CaBeSe2 (Cm)

This crystal was built from MgBeSe2 (Cm) by replacing Mg by Ca.

Method
VASP relaxed the cell in r2SCAN, with PBE PAW potentials (Be, Ca_sv, Se), a 450 eV cutoff, Gaussian smearing of 0.02 eV. That geometry also served for the hybrid HSE06 (VASP). A copy was also relaxed with PBEsol (VASP).

Computing times, on virtual CPUs of a shared Intel Xeon server
Method | k-points | One run
r2SCAN (VASP) | 7×7×4 | not given
PBEsol (VASP) | 7×7×4 | not given
GLLB-SC (GPAW) | 7×7×4 | 4.9 min on 2 CPUs
mBEEF (VASP) | 7×7×4 | not given
HSE06 (VASP) | 4×4×2 | not given
HSE12s (VASP) | 4×4×2 | not given
One run is the wall time to compute the 8-atom cell from scratch, at fixed geometry with those k-points, plus any analysis of its bands, orbitals and charges, which differs between methods.

An atom moved by 1.0 Å as the cell relaxed, so its bonds may not be those that it was built with. The thermal expansion is from quasi-harmonic theory to first order, for the perfect crystal. Against 74 measured crystals, r2SCAN's mean coefficient was typically 10% off, and one time in ten 30% or more. PBEsol's was no worse, at 9% and 21%. The phonons were computed in supercells, with k-meshes of their own. The learned potential's expansion is only a rough guide: typically 10% off PBEsol's, and at times a third or more.

Properties
Method | Band gap (eV) | Formation energy (eV/atom) | Volume per atom (Å³) | Mean linear thermal expansion coefficient at 300 K (10⁻⁶/K)
r2SCAN | 2.29 | −1.420 | 23.25 | 12.59
HSE06 | 2.81 | n/a | n/a | n/a
PBEsol | 1.76 | −1.212 | 22.53 | 10.68

In r2SCAN the gap is direct; the valence edge is mainly Se p. GLLB-SC in the program GPAW disagrees on the band gap, giving 3.82 eV.

Stability
At 0 K, r2SCAN finds no imaginary vibration at the zone centre.

Structure
The crystal is monoclinic (Cm). Its primitive cell in POSCAR format:
CaBeSe2
1.0
7.2321 -1.9464 -0.1113
7.2321 1.9464 -0.1113
-1.3317 0 6.6272
Be Ca Se
2 2 4
Direct
0.5249 0.5249 0.45
0.2238 0.2238 0.8688
0.9659 0.9659 0.8671
0.7399 0.7399 0.3982
0.7842 0.7842 0.9874
0.5516 0.5516 0.1501
0.3882 0.3882 0.5437
0.1135 0.1135 0.6018